Y3Au4Si4 (Immm)

The starting structure is a calculated one from the Open Quantum Materials Database.

We optimised the atoms and lattice with plane-wave r2SCAN in our DFT code, keeping the symmetry. For comparison we relaxed it with PBEsol (our DFT code), the machine-learned potential MACE-MPA-0 and the hybrid HISS (our DFT code).

Computing times, on virtual CPUs of a shared AMD EPYC server
Method | k-points | One run
r2SCAN (our DFT code) | 8×8×8 | 2.4 min on 1 CPU
r2SCAN (VASP) | 8×8×8 | not given
PBEsol (our DFT code) | 8×8×8 | 87 s on 1 CPU
v2-sregTM (VASP) | 8×8×8 | not given
r2SCAN+SOC (our DFT code) | 8×8×8 | 93 s on 4 CPUs
HISS (our DFT code) | 8×8×8 | 49 s on 16 CPUs
HSE06 (our DFT code) | 8×8×8 | 64 s on 16 CPUs
MACE-MPA-0 | n/a | under 1 s on 1 CPU
One run is the wall time to compute the 11-atom cell from scratch, at fixed geometry with those k-points, plus any analysis of its bands, orbitals and charges, which differs between methods.

HISS tends to make a metal's bands too wide and its moments too large, so a GGA is often nearer to measurement. HISS is a doubly range-separated hybrid on PBE, with exact exchange only at middle range. The density of states is a broadened average over interpolated bands, and can be 20% or more from the value at the Fermi level itself.

The crystal is orthorhombic (Immm). Its primitive cell in extended XYZ format, in Å:
11
Lattice="4.1299 0 0 0 4.2094 0 -2.065 2.1047 12.4407" pbc="T T T"
Si 0 4.209 11.272
Si 2.065 2.105 1.168
Si 2.065 4.209 4.728
Si 0 2.105 7.713
Y 0 0 0
Y 2.065 4.209 8.774
Y 0 2.105 3.667
Au 0 4.209 6.282
Au 2.065 2.105 6.158
Au 2.065 4.209 2.337
Au 0 2.105 10.104

At 0 K, PBEsol finds no imaginary vibration at the zone centre.

Method | Formation energy (eV/atom) | Bulk modulus (GPa) | Density of states within 0.4 eV of E_F (states/eV per atom) | Shear modulus (GPa)
r2SCAN | −0.805 | n/a | 0.33 | n/a
PBEsol | −0.808 | 121 | 0.37 | 61
MACE-MPA-0 | −0.711 | 99 | n/a | 45
HISS | n/a | n/a | 0.26 | n/a